MgHfPtZn (P42/mmc)

This crystal was built from MgHfPtZn (F-43m) by rearranging the Zn and Pt atoms into a pattern of space group P42/mmc.

We optimised the atoms and lattice with plane-wave r2SCAN in our DFT code, keeping the symmetry. For comparison we relaxed it with the hybrid HSE06 (our DFT code), PBEsol (our DFT code) and the hybrid HSEsol+SOC (our DFT code).

Computing times, on virtual CPUs of a shared AMD EPYC server
Method | k-points | One run
r2SCAN (our DFT code) | 8×8×5 | 56 s on 1 CPU
r2SCAN (GPAW) | 8×8×5 | not given
PBEsol (our DFT code) | 8×8×5 | 36 s on 1 CPU
r2SCAN+rVV10 (our DFT code) | 8×8×5 | 39 s on 1 CPU
mBEEF (VASP) | 8×8×5 | not given
HSE06 (our DFT code) | 7×7×4 | 52 s on 4 CPUs
HSEsol+SOC (our DFT code) | 7×7×4 | 1.8 min on 16 CPUs
One run is the wall time to compute the 8-atom cell from scratch, at fixed geometry with those k-points, plus any analysis of its bands, orbitals and charges, which differs between methods.

HSE06 tends to make a metal's bands too wide and its moments too large, so a GGA is often nearer to measurement. HSEsol+SOC tends to make a metal's bands too wide and its moments too large, so a GGA is often nearer to measurement. HSEsol is HSE06's screened hybrid on PBEsol in place of PBE. The density of states is a broadened average over interpolated bands, and can be 20% or more from the value at the Fermi level itself.

Formation energy (eV/atom): r2SCAN gives −0.643, HSE06 gives −0.660, PBEsol gives −0.589
Volume per atom (Å³): r2SCAN gives 17.00, HSE06 gives 17.16, PBEsol gives 16.77, HSEsol+SOC gives 16.69
Bulk modulus (GPa): HSE06 gives 128, PBEsol gives 133
Density of states at E_F (states/eV per atom): r2SCAN gives 0.43, HSE06 gives 0.31, PBEsol gives 0.46, HSEsol+SOC gives 0.31
Highest phonon at Γ (cm⁻¹): HSE06 gives 279, PBEsol gives 277

It has no band gap in r2SCAN. It has none in HSE06 or HSEsol+SOC either.

At 0 K, PBEsol finds no imaginary vibration at the zone centre, though the machine-learned potential PET-OMAD-S finds a vibration that is very soft or unstable.

data_MgHfPtZn
_symmetry_space_group_name_H-M 'P42/mmc'
_symmetry_Int_Tables_number 131
_cell_length_a 4.552
_cell_length_b 4.552
_cell_length_c 6.565
_cell_angle_alpha 90
_cell_angle_beta 90
_cell_angle_gamma 90
loop_
_atom_site_label
_atom_site_fract_x
_atom_site_fract_y
_atom_site_fract_z
Mg1 0 0.5 0
Zn1 0 0 0.25
Pt1 0.5 0.5 0.25
Hf1 0.5 0 0